Relaxed structures: Sc6SnSe5

In Sc6SnSe5, one Sc atom in 24 (site 1 of 2) was replaced by Al, In or Ta. All runs used one cell of 48 atoms, in which the atoms and the lattice relaxed.

Sc6SnSe5 (C2/m), relaxed in r2SCAN:
{"group": "C2/m", "cell": {"a": 6.775, "b": 11.767, "c": 6.79, "beta": 109.58}, "sites": [["Sc", "4i", 0.245, 0.5, 0.2519], ["Sc", "8j", 0.2461, 0.3311, 0.7457], ["Se", "2d", 0, 0.5, 0.5], ["Se", "4g", 0, 0.3326, 0], ["Se", "4h", 0, 0.1653, 0.5], ["Sn", "2a", 0, 0, 0]]}

Sc6SnSe5 (C2/m), relaxed in PBEsol:
{"group": "C2/m", "cell": {"a": 6.688, "b": 11.613, "c": 6.707, "beta": 109.61}, "sites": [["Sc", "4i", 0.2419, 0.5, 0.2521], ["Sc", "8j", 0.2437, 0.3299, 0.743], ["Se", "2d", 0, 0.5, 0.5], ["Se", "4g", 0, 0.3321, 0], ["Se", "4h", 0, 0.1635, 0.5], ["Sn", "2a", 0, 0, 0]]}

Al substituting for Sc (site 1 of 2) in Sc6SnSe5 (C2/m), 1 in 24, relaxed in r2SCAN:
48
Lattice="5.656 5.8824 -6.4025 5.656 -5.8824 -6.4025 -7.9155 5.8824 -6.3936" pbc="T T T"
Se 2.28 3.958 -15.983
Sc 3.369 1.957 -14.432
Sc -0.057 3.869 -14.413
Sc -0.057 7.896 -14.413
Al 3.37 5.882 -14.307
Sn 4.54 0 -12.798
Se 1.138 1.961 -12.801
Se 7.921 1.969 -12.801
Se 4.519 3.936 -12.823
Sn 1.167 5.882 -12.825
Sc 2.243 0 -11.209
Sc 8.996 0 -11.224
Sc -1.094 2.001 -11.205
Sc -1.155 5.882 -11.18
Sc -1.094 9.764 -11.205
Sc 5.679 1.965 -11.145
Sc 2.262 3.873 -11.148
Sc 2.262 7.892 -11.148
Se 3.405 -1.939 -9.604
Se -0.048 0 -9.567
Se 6.802 0 -9.591
Se -3.376 1.925 -9.581
Se 3.405 1.939 -9.604
Se -0.007 3.937 -9.599
Se 6.792 3.938 -9.615
Se -3.392 5.882 -9.614
Se 3.393 5.882 -9.602
Se -0.007 7.827 -9.599
Sc 4.52 -3.89 -8.036
Sc 1.16 -2.016 -8.041
Sc 4.57 0 -8.02
Sc 1.16 2.016 -8.041
Sc -2.287 3.926 -8.029
Sc 4.52 3.89 -8.036
Sc -5.618 5.882 -8.014
Sc 1.176 5.882 -8.012
Se 5.647 -1.96 -6.394
Sn 2.249 0 -6.418
Se -1.137 1.946 -6.42
Se 5.647 1.96 -6.394
Se -4.518 3.921 -6.399
Se 2.265 3.914 -6.398
Sc 3.4 -1.968 -4.79
Sc -0.013 0 -4.753
Sc 3.4 1.968 -4.79
Sc 0.023 3.917 -4.742
Se 1.136 1.944 -3.212
Sn 0.001 0 -0.001

Al substituting for Sc (site 1 of 2) in Sc6SnSe5 (C2/m), 1 in 24, relaxed in PBEsol:
48
Lattice="5.5832 5.8052 -6.3204 5.5832 -5.8052 -6.3204 -7.8146 5.8052 -6.3125" pbc="T T T"
Se 2.261 3.941 -15.767
Sc 3.315 1.939 -14.267
Sc -0.065 3.8 -14.243
Sc -0.065 7.81 -14.243
Al 3.349 5.805 -14.13
Se 4.459 3.884 -12.668
Sn 1.153 5.805 -12.663
Sn 4.478 0 -12.63
Se 1.125 1.94 -12.64
Se 7.82 1.947 -12.636
Sc 2.186 0 -11.058
Sc 8.859 0 -11.078
Sc -1.069 1.995 -11.053
Sc -1.069 9.615 -11.053
Sc 5.617 1.955 -10.988
Sc 2.243 3.806 -10.99
Sc -1.156 5.805 -11.044
Sc 2.243 7.805 -10.99
Se 3.363 -1.893 -9.481
Se 6.715 0 -9.465
Se 3.363 1.893 -9.481
Se -0.007 3.906 -9.477
Se 6.704 3.906 -9.492
Se -3.351 5.805 -9.5
Se 3.345 5.805 -9.48
Se -0.007 7.704 -9.477
Se -0.078 0 -9.422
Se -3.322 1.865 -9.447
Sc 4.452 -3.825 -7.951
Sc 1.142 -2.009 -7.954
Sc 1.142 2.009 -7.954
Sc 4.452 3.825 -7.951
Sc 4.53 0 -7.919
Sc -2.268 3.866 -7.946
Sc -5.526 5.805 -7.915
Sc 1.178 5.805 -7.908
Se 5.569 -1.939 -6.314
Sn 2.22 0 -6.334
Se -1.124 1.921 -6.347
Se 5.569 1.939 -6.314
Se -4.458 3.865 -6.319
Se 2.237 3.859 -6.316
Sc 3.364 -1.963 -4.711
Sc -0.036 0 -4.688
Sc 3.364 1.963 -4.711
Sc 0.034 3.851 -4.667
Se 1.121 1.899 -3.171
Sn 0.001 0 0

In substituting for Sc (site 1 of 2) in Sc6SnSe5 (C2/m), 1 in 24, relaxed in r2SCAN:
48
Lattice="5.6801 5.9118 -6.4317 5.6801 -5.9118 -6.4317 -7.9458 5.9118 -6.4198" pbc="T T T"
Sn 3.409 5.912 -19.27
Se 2.219 3.863 -16.138
Sc 3.388 1.966 -14.485
Sc -0.045 3.895 -14.468
Sc -0.045 7.929 -14.468
In 3.418 5.912 -14.413
Se 1.149 1.97 -12.857
Se 7.954 1.974 -12.865
Se 4.598 3.829 -12.77
Sn 1.107 5.912 -12.822
Sc 2.323 0 -11.3
Sc 9.025 0 -11.274
Sc -1.098 2.011 -11.253
Sc -1.098 9.813 -11.253
Sc 5.728 1.932 -11.155
Sc 2.274 3.896 -11.198
Sc -1.213 5.912 -11.194
Sc 2.274 7.928 -11.198
Se 0.117 0 -9.738
Se -3.461 2.049 -9.707
Se 3.424 -1.951 -9.634
Se 6.851 0 -9.598
Se 3.424 1.951 -9.634
Se -0.016 3.957 -9.644
Se 6.814 3.961 -9.646
Se -3.43 5.912 -9.64
Se 3.419 5.912 -9.649
Se -0.016 7.867 -9.644
Sc 4.536 -3.923 -8.063
Sc 1.148 -2.041 -8.082
Sc 1.148 2.041 -8.082
Sc -2.292 3.946 -8.054
Sc 4.536 3.923 -8.063
Sc 1.196 5.912 -8.077
Sc 4.592 0 -8.043
Sc -5.65 5.912 -8.032
Sn 2.219 0 -6.489
Se 5.663 -1.973 -6.423
Se 5.663 1.973 -6.423
Se -4.531 3.941 -6.425
Se 2.274 3.938 -6.434
Sn -1.078 5.912 -6.445
Se -1.082 2.083 -6.338
Sc 3.379 -1.934 -4.849
Sc -0.015 0 -4.778
Sc 3.379 1.934 -4.849
Sc 0.048 3.98 -4.723
Se 1.134 1.951 -3.214

In substituting for Sc (site 1 of 2) in Sc6SnSe5 (C2/m), 1 in 24, relaxed in PBEsol:
48
Lattice="5.6062 5.8344 -6.351 5.6062 -5.8344 -6.351 -7.8423 5.8344 -6.339" pbc="T T T"
Sn 3.363 5.834 -19.027
Se 2.205 3.847 -15.929
Sc 3.329 1.945 -14.327
Sc -0.05 3.816 -14.298
Sc -0.05 7.853 -14.298
In 3.388 5.834 -14.202
Se 1.138 1.944 -12.694
Se 7.849 1.952 -12.703
Sn 1.084 5.834 -12.657
Se 4.542 3.768 -12.62
Sc 2.274 0 -11.152
Sc 8.883 0 -11.129
Sc -1.071 2.006 -11.105
Sc -1.224 5.834 -11.058
Sc -1.071 9.663 -11.105
Sc 5.669 1.913 -10.988
Sc 2.257 3.827 -11.043
Sc 2.257 7.842 -11.043
Se 0.081 0 -9.594
Se -3.401 1.987 -9.578
Se 3.382 -1.905 -9.514
Se 6.773 0 -9.461
Se 3.382 1.905 -9.514
Se -0.016 3.93 -9.527
Se 6.725 3.928 -9.528
Se -3.395 5.834 -9.525
Se 3.375 5.834 -9.532
Se -0.016 7.739 -9.527
Sc 4.469 -3.856 -7.981
Sc 1.132 -2.038 -8.004
Sc 1.132 2.038 -8.004
Sc -2.277 3.89 -7.976
Sc 4.469 3.856 -7.981
Sc 1.204 5.834 -7.975
Sc 4.553 0 -7.946
Sc -5.561 5.834 -7.936
Sn 2.187 0 -6.414
Se 2.243 3.882 -6.352
Sn -1.063 5.834 -6.361
Se 5.585 -1.953 -6.344
Se 5.585 1.953 -6.344
Se -1.064 2.066 -6.269
Se -4.468 3.89 -6.343
Sc 3.339 -1.923 -4.775
Sc 3.339 1.923 -4.775
Sc -0.034 0 -4.714
Sc 0.062 3.922 -4.637
Se 1.119 1.907 -3.177

Ta substituting for Sc (site 1 of 2) in Sc6SnSe5 (C2/m), 1 in 24, relaxed in r2SCAN:
48
Lattice="5.6252 5.8996 -6.3936 5.6252 -5.8996 -6.3936 -7.87 5.8996 -6.3827" pbc="T T T"
Se 2.307 4.03 -15.91
Sc 3.325 1.964 -14.428
Sc -0.037 3.89 -14.427
Sc -0.037 7.909 -14.427
Ta 3.887 5.9 -14.047
Sn 1.256 5.9 -12.908
Sn 4.489 0 -12.776
Se 1.117 1.972 -12.781
Se 7.872 1.991 -12.801
Se -2.241 3.943 -12.778
Se -2.241 7.856 -12.778
Se 4.463 3.757 -12.737
Sc 2.211 0 -11.155
Sc 8.949 0 -11.184
Sc -1.121 2.026 -11.189
Sc 2.258 3.918 -11.191
Sc -1.058 5.9 -11.225
Sc 2.258 7.881 -11.191
Sc -1.121 9.773 -11.189
Sc 5.678 1.952 -11.128
Se -0.052 0 -9.663
Se 3.331 -1.96 -9.556
Se 6.759 0 -9.58
Se 3.331 1.96 -9.556
Se 0.011 3.944 -9.579
Se 6.729 3.989 -9.612
Se -3.342 5.9 -9.641
Se 3.378 5.9 -9.587
Se 0.011 7.855 -9.579
Se -3.318 1.869 -9.517
Sc 4.496 -3.904 -7.996
Sc 0.935 -1.873 -7.977
Sc 4.548 0 -8.009
Sc 0.935 1.873 -7.977
Sc -2.3 3.935 -8.034
Sc 4.496 3.904 -7.996
Sc -5.533 5.9 -7.987
Sc 1.172 5.9 -7.974
Sn 2.286 0 -6.358
Se -4.508 3.928 -6.387
Se 2.247 3.908 -6.407
Se -1.163 2.142 -6.344
Sc -0.213 0 -5.032
Sc 3.387 -2.021 -4.757
Sc 3.387 2.021 -4.757
Sc 0.053 3.947 -4.734
Se 1.104 1.91 -3.218
Sn 0.004 0 -0.009

Ta substituting for Sc (site 1 of 2) in Sc6SnSe5 (C2/m), 1 in 24, relaxed in PBEsol:
48
Lattice="5.5681 5.7953 -6.3122 5.5681 -5.7953 -6.3122 -7.7882 5.7953 -6.2997" pbc="T T T"
Se 2.276 4.035 -15.677
Sc -0.074 3.803 -14.26
Sc -0.074 7.788 -14.26
Sc 3.299 1.987 -14.248
Ta 3.755 5.795 -14.026
Sn 1.219 5.795 -12.741
Se 1.106 1.954 -12.619
Se 7.784 1.981 -12.648
Se 4.423 3.754 -12.586
Se -2.223 3.859 -12.599
Se -2.223 7.731 -12.599
Sc 8.807 0 -11.074
Sc -1.067 5.795 -11.08
Sc 2.178 0 -11.027
Sc 5.617 1.948 -10.983
Sc -1.098 1.987 -10.991
Sc 2.241 3.836 -11.021
Sc 2.241 7.755 -11.021
Sc -1.098 9.604 -10.991
Se -0.002 0 -9.555
Se 6.677 0 -9.469
Se 6.663 3.951 -9.493
Se -3.292 5.795 -9.501
Se 3.348 5.795 -9.47
Se 3.304 -1.909 -9.441
Se -3.292 1.761 -9.364
Se 3.304 1.909 -9.441
Se 0.013 3.892 -9.446
Se 0.013 7.698 -9.446
Sc 4.445 -3.822 -7.915
Sc 0.952 -1.857 -7.9
Sc 4.52 0 -7.916
Sc 0.952 1.857 -7.9
Sc -2.269 3.808 -7.936
Sc 4.445 3.822 -7.915
Sc -5.453 5.795 -7.88
Sc 1.195 5.795 -7.873
Sn 2.279 0 -6.257
Se -1.145 2.041 -6.273
Se -4.462 3.841 -6.306
Se 2.216 3.815 -6.336
Sn -7.782 5.795 -6.299
Sn -1.122 5.795 -6.316
Sc -0.175 0 -4.895
Sc 3.377 -2.025 -4.659
Sc 3.377 2.025 -4.659
Sc 0.049 3.847 -4.67
Se 1.095 1.845 -3.181
